Relaxed structures: Ti2WMoSe8

In Ti2WMoSe8, one Se atom in 16 (site 3 of 4) was replaced by Cl, As or Sb. All runs used one cell of 24 atoms, in which the atoms and the lattice relaxed.

Cl substituting for Se (site 3 of 4) in Ti2WMoSe8 (Imm2), 1 in 16, relaxed in r2SCAN+D3(BJ):
24
Lattice="-6.7398 0 0 3.3699 0.0006 5.8374 1.685 12.8769 -2.9175" pbc="T T T"
Se -3.369 11.24 -1.95
Se -0.001 11.24 -1.949
Se -5.051 4.804 -0.969
Se -1.689 4.804 -0.969
Se -5.046 8.063 -0.967
Se -1.694 8.063 -0.967
Mo 1.685 12.874 -0.98
Se -5.056 1.637 0.97
Se -1.684 1.636 0.969
Ti -1.712 6.445 0.959
Ti 1.712 6.446 0.959
Se -1.684 11.245 0.977
Se 1.684 11.244 0.977
Mo -3.37 0 1.938
Se -3.37 4.805 1.943
Cl 0 4.877 1.948
Se 0 8.023 1.948
Se -3.37 8.063 1.937
Se -3.371 1.634 3.893
Se 0 1.633 3.891
Ti 0 6.445 3.924
Ti 3.37 6.428 3.893
W -1.685 0.003 4.871
W 1.685 0 4.871

Cl substituting for Se (site 3 of 4) in Ti2WMoSe8 (Imm2), 1 in 16, relaxed in rVV10:
24
Lattice="-6.8452 -0.0001 0 3.4226 0.001 5.9287 1.7115 12.9586 -2.9623" pbc="T T T"
Se -3.422 11.292 -1.98
Se -0.001 11.291 -1.978
Se -5.13 4.816 -0.983
Se -1.715 4.816 -0.983
Se -5.126 8.13 -0.982
Se -1.719 8.129 -0.982
Mo 1.711 12.958 -0.995
Se -5.135 1.67 0.986
Se -1.711 1.669 0.985
Ti -1.741 6.487 0.973
Ti 1.741 6.487 0.973
Se -1.71 11.297 0.992
Se 1.71 11.296 0.993
Mo -3.423 0.001 1.968
Se -3.422 4.817 1.974
Cl 0 4.898 1.979
Se -3.422 8.13 1.97
Se 0 8.085 1.979
Se -3.423 1.667 3.953
Se 0 1.667 3.951
Ti 0 6.485 3.989
Ti 3.423 6.462 3.955
W -1.712 0.005 4.947
W 1.711 0.002 4.947

As substituting for Se (site 3 of 4) in Ti2WMoSe8 (Imm2), 1 in 16, relaxed in r2SCAN+D3(BJ):
24
Lattice="-6.7888 0.0001 0.0001 3.3943 -0.0025 5.8797 1.697 12.6429 -2.9453" pbc="T T T"
Se -3.392 11.021 -1.975
Se -0.003 11.021 -1.969
Se -5.095 4.691 -0.986
Se -1.694 4.691 -0.986
Se -5.098 7.934 -0.988
Se -1.691 7.934 -0.988
Mo 1.697 12.639 -0.991
Se -5.1 1.634 0.986
Se -1.688 1.632 0.984
Ti -1.718 6.315 0.964
Ti 1.718 6.315 0.963
Se -1.693 11.027 0.982
Se 1.692 11.023 0.985
Mo -3.395 0.007 1.954
Se -3.395 4.692 1.959
As 0 4.771 1.953
Se -3.394 7.934 1.964
Se 0 7.88 1.957
Se -3.396 1.627 3.925
Se 0.002 1.629 3.915
Ti 0 6.308 3.939
Ti 3.394 6.3 3.915
W -1.697 0.012 4.909
W 1.697 0.006 4.909

As substituting for Se (site 3 of 4) in Ti2WMoSe8 (Imm2), 1 in 16, relaxed in rVV10:
24
Lattice="-6.874 -0.0001 0.0001 3.437 -0.003 5.9538 1.7187 12.8375 -2.9835" pbc="T T T"
Se -3.436 11.176 -1.997
Se -0.003 11.177 -1.994
Se -5.156 4.763 -0.997
Se -1.716 4.763 -0.997
Se -5.161 8.063 -1.002
Se -1.711 8.062 -1.002
Mo 1.718 12.832 -1.004
Se -5.163 1.666 0.997
Se -1.713 1.665 0.996
Ti -1.719 6.434 0.987
Ti 1.72 6.434 0.987
Se -1.716 11.181 0.991
Se 1.715 11.178 0.993
Mo -3.438 0.003 1.979
Se -3.436 4.764 1.98
As 0.001 4.776 1.976
Se -3.436 8.063 1.989
Se 0.001 8.063 1.982
Se -3.439 1.659 3.974
Se 0 1.66 3.967
Ti 0.001 6.423 3.965
Ti 3.438 6.37 3.964
W -1.719 0.005 4.972
W 1.717 0.001 4.971

Sb substituting for Se (site 3 of 4) in Ti2WMoSe8 (Imm2), 1 in 16, relaxed in r2SCAN+D3(BJ):
24
Lattice="-6.7169 -0.0007 -0.0001 3.3585 -0.0022 5.8175 1.6808 13.1765 -2.9142" pbc="T T T"
Se -3.359 11.49 -1.945
Se 0.004 11.492 -1.943
Se -5.043 4.988 -0.98
Se -1.672 4.99 -0.98
Se -5.048 8.305 -0.982
Se -1.666 8.307 -0.983
Mo -1.678 13.126 -0.975
Mo 1.681 13.136 -0.978
Ti -1.705 6.748 0.947
Ti 1.708 6.746 0.948
Se -5.032 1.594 0.969
Se -1.686 1.593 0.969
Se -1.676 11.489 0.97
Se 1.68 11.493 0.968
Sb -0.002 4.613 1.929
Se -3.357 4.988 1.939
Se -3.358 8.306 1.947
Se 0.002 8.272 1.934
W -0.001 13.128 1.944
W 3.362 13.126 1.943
Se -3.359 1.596 3.885
Se 0 1.589 3.891
Ti 3.36 6.579 3.872
Ti 0.002 6.743 3.903

Sb substituting for Se (site 3 of 4) in Ti2WMoSe8 (Imm2), 1 in 16, relaxed in rVV10:
24
Lattice="-6.8156 -0.0004 0 3.4078 -0.0028 5.9025 1.7049 13.3031 -2.9576" pbc="T T T"
Se -3.409 11.58 -1.973
Se 0.003 11.583 -1.971
Se -5.117 5.023 -0.995
Se -1.698 5.024 -0.996
Se -5.124 8.406 -0.998
Se -1.69 8.407 -0.999
Mo -1.703 13.249 -0.989
Mo 1.705 13.258 -0.993
Se -5.105 1.623 0.985
Se -1.711 1.622 0.984
Ti -1.736 6.825 0.957
Ti 1.738 6.824 0.957
Se -1.701 11.578 0.984
Se 1.703 11.583 0.982
Sb -0.001 4.628 1.953
Se -3.407 5.023 1.965
Se -3.407 8.407 1.977
Se 0.001 8.361 1.962
W 3.412 13.249 1.971
W -0.002 13.251 1.972
Se -3.408 1.628 3.942
Se 0 1.618 3.948
Ti 3.409 6.64 3.928
Ti 0.001 6.819 3.967
